Monoclinic HoEr2CoGe3 from first principles

The starting structure is that of Er3CoSi3 (C2/m), with the Er on one of its sites replaced by Ho, and Si replaced by Ge.

Method
VASP relaxed the atoms and the lattice in PBE, with PBE PAW potentials (Co, Ge_d, Ho_3, Er_3), a 520 eV cutoff, Gaussian smearing of 0.1 eV and 7×7×2 k-points along the computed cell's own vectors. The spins are collinear and spin–orbit coupling is left out, so no moment has an orbital part. An atom's moment is the part within a sphere round it, so the atoms' moments needn't add up to the cell's. In a test, a search of spin orders like the one below ended with antiparallel spins for three in four known antiferromagnets, and with parallel ones for seven in eight ferromagnets.

Computing times, on virtual CPUs of a shared server
Method | k-points | Work | Runs | Total CPU time
PBE (VASP) | 7×7×2 | 1 cell of 14 atoms, relaxed | 5 | 14 h
A total includes any relaxation, mostly from another method's geometry, and further runs for band edges, spin states, other properties or references, whose cells and meshes can differ.

The 4f electrons of Ho are frozen in the core, as in Ho³⁺, so no computed moment includes theirs. By Hund's rules the free ion has 10 μB, from spin and orbit together, and a crystal's field can lower that. The 4f electrons of Er are frozen in the core, as in Er³⁺, so no computed moment includes theirs. By Hund's rules the free ion has 9 μB, from spin and orbit together, and a crystal's field can lower that. The PBE formation energy is against the pure elements, each relaxed by the same method, and has no fitted corrections. In a test on known compounds, such values lay typically 0.05 eV per atom from measured enthalpies, and over 0.18 in one case of ten. It doesn't show whether the crystal is stable against other compounds.

Structure
The crystal is monoclinic (C2/m). Its 14-atom cell in extended XYZ format, in Å:
14
Lattice="5.282 -2.0961 0.0221 5.282 2.0961 0.0221 -4.8432 0 12.7918" pbc="T T T"
Co 0.587 0 5.301
Co 5.134 0 7.535
Ge 6.423 0 9.716
Ge 6.877 0 5.831
Ge -1.156 0 7.005
Ge -0.702 0 3.12
Ge 0.971 0 0.983
Ge 4.75 0 11.853
Ho 1.855 0 11.777
Ho 3.865 0 1.059
Er -1.025 0 9.858
Er 3.723 0 4.921
Er 6.746 0 2.978
Er 1.998 0 7.915

Spin moments in μB, without the 4f electrons of Ho and Er, in the same order of atoms:
PBE: 0.33 0.33 0.00 0.00 0.00 0.00 0.00 0.00 −0.01 −0.01 −0.01 −0.01 −0.01 −0.01

Results
Net spin moment of the 14-atom cell, without the 4f electrons of Ho and Er: PBE gives 0.57 μB
Formation energy: PBE gives −0.786 eV/atom
Volume: PBE gives 20.26 Å³ per atom

In PBE the state given has parallel spins, and no gap or one of under 0.1 eV. Its spins started with sizes of 2.5 μB on Co. The crystal was first relaxed from a start with parallel spins, and two other patterns of signs were then tried at that geometry. The first state is the one given. The nearest other had antiparallel spins that cancel, and lay 1 meV per atom of Co above it. So small a difference leaves the true order open. The relaxation kept the symmetry of the atoms and their starting spins. Any distortions of under 0.02 Å were then averaged out.